Relaxed structures: PdAuAgBi

In PdAuAgBi at 5 GPa, every Bi atom was replaced by Cd, Sn, Sb or Pb. Each began in the structure of PdAuAgBi, and the atoms and the lattice relaxed at 5 GPa within its symmetry.

PdAuAgCd (R-3m), at 5 GPa, relaxed in PBE:
{"group": "R-3m", "cell": {"a": 4.585, "c": 22.476}, "sites": [["Ag", "6c", 0, 0, 0.3755], ["Au", "6c", 0, 0, 0.249], ["Cd", "3a", 0, 0, 0], ["Cd", "3b", 0, 0, 0.5], ["Pd", "6c", 0, 0, 0.125]]}

PdAuAgSn (R-3m), at 5 GPa, relaxed in PBE:
{"group": "R-3m", "cell": {"a": 4.636, "c": 22.816}, "sites": [["Ag", "6c", 0, 0, 0.3758], ["Au", "6c", 0, 0, 0.2493], ["Pd", "6c", 0, 0, 0.1255], ["Sn", "3a", 0, 0, 0], ["Sn", "3b", 0, 0, 0.5]]}

PdAuAgSb (R-3m), at 5 GPa, relaxed in PBE:
{"group": "R-3m", "cell": {"a": 4.663, "c": 22.982}, "sites": [["Ag", "6c", 0, 0, 0.3761], ["Au", "6c", 0, 0, 0.2489], ["Pd", "6c", 0, 0, 0.1252], ["Sb", "3a", 0, 0, 0], ["Sb", "3b", 0, 0, 0.5]]}

PdAuAgPb (R-3m), at 5 GPa, relaxed in PBE:
{"group": "R-3m", "cell": {"a": 4.716, "c": 23.166}, "sites": [["Ag", "6c", 0, 0, 0.3757], ["Au", "6c", 0, 0, 0.2487], ["Pb", "3a", 0, 0, 0], ["Pb", "3b", 0, 0, 0.5], ["Pd", "6c", 0, 0, 0.1251]]}
